Relaxed structures: YInAlN3

In YInAlN3, one N atom in 12 (next to 3 Al and 3 Y) was replaced by C, O or Si. All runs used one cell of 24 atoms, in which the atoms and the lattice relaxed.

C substituting for N (next to 3 Al and 3 Y) in YInAlN3 (P3m1), 1 in 12, spin-polarized, relaxed in PBE (VASP):
{"group": "P3m1", "cell": {"a": 6.571, "c": 7.845}, "sites": [["Al", "1b", "1/3", "2/3", 0.9923], ["Al", "3d", 0.3468, 0.1734, 0.0031], ["C", "1a", 0, 0, 0.1286], ["In", "1a", 0, 0, 0.68], ["In", "3d", 0.0003, 0.5002, 0.6749], ["N", "1b", "1/3", "2/3", 0.4988], ["N", "1c", "2/3", "1/3", 0.8626], ["N", "3d", 0.1699, 0.3398, 0.8572], ["N", "3d", 0.3318, 0.1659, 0.5047], ["N", "3d", 0.5019, 0.0038, 0.1427], ["Y", "1c", "2/3", "1/3", 0.3292], ["Y", "3d", 0.1674, 0.3348, 0.3203]]}

O substituting for N (next to 3 Al and 3 Y) in YInAlN3 (P3m1), 1 in 12, relaxed in PBE (VASP):
{"group": "P3m1", "cell": {"a": 6.491, "c": 7.949}, "sites": [["Al", "1b", "1/3", "2/3", 0.9988], ["Al", "3d", 0.351, 0.1755, 0.9917], ["In", "1a", 0, 0, 0.6789], ["In", "3d", 0.0016, 0.5008, 0.6734], ["N", "1b", "1/3", "2/3", 0.5042], ["N", "1c", "2/3", "1/3", 0.8574], ["N", "3d", 0.1649, 0.3298, 0.8647], ["N", "3d", 0.3319, 0.166, 0.5059], ["N", "3d", 0.5016, 0.0032, 0.1365], ["O", "1a", 0, 0, 0.1457], ["Y", "1c", "2/3", "1/3", 0.3252], ["Y", "3d", 0.1674, 0.3349, 0.3243]]}

Si substituting for N (next to 3 Al and 3 Y) in YInAlN3 (P3m1), 1 in 12, spin-polarized, relaxed in PBE (VASP):
{"group": "P3m1", "cell": {"a": 6.829, "c": 7.945}, "sites": [["Al", "1b", "1/3", "2/3", 0.952], ["Al", "3d", 0.4031, 0.2015, 0.0274], ["In", "1a", 0, 0, 0.6891], ["In", "3d", 0.0045, 0.5022, 0.6721], ["N", "1b", "1/3", "2/3", 0.4741], ["N", "1c", "2/3", "1/3", 0.8752], ["N", "3d", 0.1847, 0.3694, 0.8348], ["N", "3d", 0.3271, 0.1636, 0.5102], ["N", "3d", 0.513, 0.0261, 0.1595], ["Si", "1a", 0, 0, 0.0675], ["Y", "1c", "2/3", "1/3", 0.3611], ["Y", "3d", 0.1709, 0.3418, 0.323]]}
